Relaxed structures: FePdNi4

Films of FePdNi4 with (110) faces were cut to different thicknesses. Each has the bulk's composition, and bare surfaces. Indices refer to the conventional cell of the ordered crystal (C2/m). The in-plane lattice was held at the bulk's, and all atoms relaxed.

The (110) surface of FePdNi4 (C2/m), 6.4 Å film, spin-polarized, relaxed in PBEsol:
12
Lattice="5.0826 0 0 -1.2774 4.1669 0 0 0 18.351" pbc="T T F"
Ni 2.609 3.846 6.64
Ni -0.039 3.695 6.683
Pd 2.528 1.54 7.441
Fe 0.001 1.48 7.629
Ni 1.256 3.384 8.665
Ni 3.82 3.387 8.687
Ni 1.263 1.108 9.664
Ni 3.827 1.111 9.686
Fe -0.001 3.015 10.722
Pd 2.554 2.955 10.91
Ni 2.474 0.649 11.711
Ni 0.039 0.8 11.668

The (110) surface of FePdNi4 (C2/m), 6.4 Å film, spin-polarized, relaxed in r2SCAN:
12
Lattice="5.119 -0.0001 0 -1.2866 4.198 0 0 0 18.351" pbc="T T F"
Ni 2.612 3.843 6.612
Ni -0.103 3.749 6.662
Pd 2.545 1.52 7.458
Fe -0.004 1.52 7.582
Ni 1.251 3.396 8.646
Ni 3.855 3.421 8.665
Ni 1.264 1.108 9.686
Ni 3.868 1.133 9.705
Fe 0.003 3.009 10.769
Pd 2.574 3.008 10.893
Ni 2.506 0.685 11.738
Ni 0.103 0.78 11.689

The (110) surface of FePdNi4 (C2/m), 9.6 Å film, spin-polarized, relaxed in PBEsol:
18
Lattice="5.0826 0 0 -1.2774 4.1669 0 0 0 21.5513" pbc="T T F"
Ni -0.033 3.695 6.64
Ni 2.605 3.843 6.638
Pd 2.524 1.532 7.471
Fe 0.01 1.478 7.618
Ni 1.227 3.38 8.642
Ni 3.847 3.395 8.653
Ni 1.251 1.078 9.727
Ni 3.854 1.122 9.682
Fe 0 2.997 10.776
Pd 2.541 2.997 10.776
Ni 0.027 0.749 11.825
Ni 2.506 0.705 11.869
Ni 1.236 2.599 12.898
Ni 3.855 2.613 12.91
Fe 1.267 0.348 13.934
Pd 3.836 0.294 14.081
Ni 2.478 2.151 14.913
Ni 0.033 2.299 14.911

The (110) surface of FePdNi4 (C2/m), 9.6 Å film, spin-polarized, relaxed in r2SCAN:
18
Lattice="5.119 -0.0001 0 -1.2866 4.198 0 0 0 21.5513" pbc="T T F"
Ni -0.085 3.754 6.617
Ni 2.615 3.85 6.599
Pd 2.548 1.523 7.46
Fe 0.005 1.513 7.588
Ni 1.236 3.394 8.622
Ni 3.873 3.433 8.629
Ni 1.256 1.089 9.722
Ni 3.878 1.131 9.68
Fe 0 3.019 10.776
Pd 2.559 3.019 10.776
Ni 0.031 0.751 11.829
Ni 2.528 0.709 11.871
Ni 1.246 2.605 12.922
Ni 3.882 2.644 12.929
Fe 1.282 0.327 13.963
Pd 3.858 0.317 14.091
Ni 0.085 2.284 14.934
Ni 2.504 2.189 14.952

The (110) surface of FePdNi4 (C2/m), 12.8 Å film, spin-polarized, relaxed in PBEsol:
24
Lattice="5.0826 0 0 -1.2774 4.1669 0 0 0 24.7516" pbc="T T F"
Ni 2.602 3.841 6.644
Ni -0.037 3.7 6.65
Pd 2.525 1.534 7.467
Fe 0.007 1.482 7.616
Ni 1.227 3.378 8.651
Ni 3.841 3.394 8.663
Ni 1.251 1.083 9.707
Ni 3.85 1.121 9.684
Fe -0.003 3.001 10.777
Pd 2.532 2.993 10.792
Ni 2.486 0.7 11.849
Ni 0.034 0.761 11.805
Ni 1.243 2.564 12.947
Ni 3.874 2.625 12.902
Fe 1.281 0.324 13.975
Pd 3.827 0.332 13.96
Ni 0.027 2.242 15.044
Ni 2.51 2.204 15.067
Ni -1.227 4.114 16.101
Ni 1.241 4.098 16.089
Fe 1.271 1.843 17.135
Pd 3.835 1.791 17.285
Ni 2.481 3.651 18.108
Ni 0.037 3.792 18.102
